Mg2FeTaN4 (P2/m)

Mg2FeTaN4 was derived from Mg2CrTaN4 (P2/m) by replacing Cr by Fe.

Structure relaxed by PBEsol in the program VASP. Relaxed separately: the machine-learned potential SevenNet-0.

Computing times, on virtual CPUs of a shared Intel Xeon server
Method | k-points | One run
PBEsol (VASP) | 7×7×7 | not given
r2SCAN (VASP) | 7×7×7 | not given
HSE06 (VASP) | 4×4×4 | not given
SevenNet-0 | n/a | under 1 s on 1 CPU
PBEsol+DMFT (w2dynamics) | 12×8×8 | 5.4 min on 8 CPUs
One run is the wall time to compute the 16-atom cell from scratch, at fixed geometry with those k-points, plus any analysis of its bands, orbitals and charges, which differs between methods. DMFT's k-points and times are for primitive cells, which can have fewer atoms, and one run covers its bands and all the iterations of its loop.

The density of states is a broadened average over interpolated bands, and can be 20% or more from the value at the Fermi level itself. Bulk Mg2FeTaN4 was computed with one antiparallel order, which can lower its symmetry. At its relaxed geometry under PBEsol, the parallel order ends about 45 meV per magnetic atom lower, so the moment, gap and stability given are not the ground state's.

Method | Formation energy (eV/atom) | Volume per atom (Å³) | Bulk modulus (GPa) | Density of states within 0.4 eV of E_F (states/eV per atom)
PBEsol | −0.882 | 9.55 | n/a | 0.42
SevenNet-0 | −0.739 | 10.38 | 160 | n/a

It has no band gap in PBEsol, and the states at the Fermi level are mainly Fe d. Dynamical mean-field theory (PBEsol+DMFT in w2dynamics; U = 7.2 eV and J = 0.82 eV on Fe d; a static U of 6 eV on N p) describes the paramagnet at 600 K. Such results depend on U and J, and some true Mott insulators stay metals. The paramagnet is a metal whose quasiparticles are damped, so its mass enhancement is rough. It has a mass enhancement of 3.5 and unscreened d moments of up to 1.0 μB.

At 0 K, SevenNet-0 finds it unstable, with imaginary vibration at the zone centre (down to 66i cm⁻¹).

The crystal is monoclinic (P2/m). Its 16-atom cell in fractional coordinates:
a, b, c = 5.868, 5.868, 6.002 Å; α, β, γ = 62.03°, 62.03°, 62°
N 0.2477 0.2477 0.2711
N 0.7523 0.7523 0.7289
N 0.7554 0.2554 0.7365
N 0.7446 0.2446 0.2635
N 0.7477 0.7477 0.2711
N 0.2523 0.2523 0.7289
N 0.2554 0.7554 0.7365
N 0.2446 0.7446 0.2635
Mg 0 0 0
Mg 0.5 0 0
Mg 0.5 0.5 0
Mg 0 0.5 0
Fe 0 0.5 0.5
Fe 0.5 0 0.5
Ta 0 0 0.5
Ta 0.5 0.5 0.5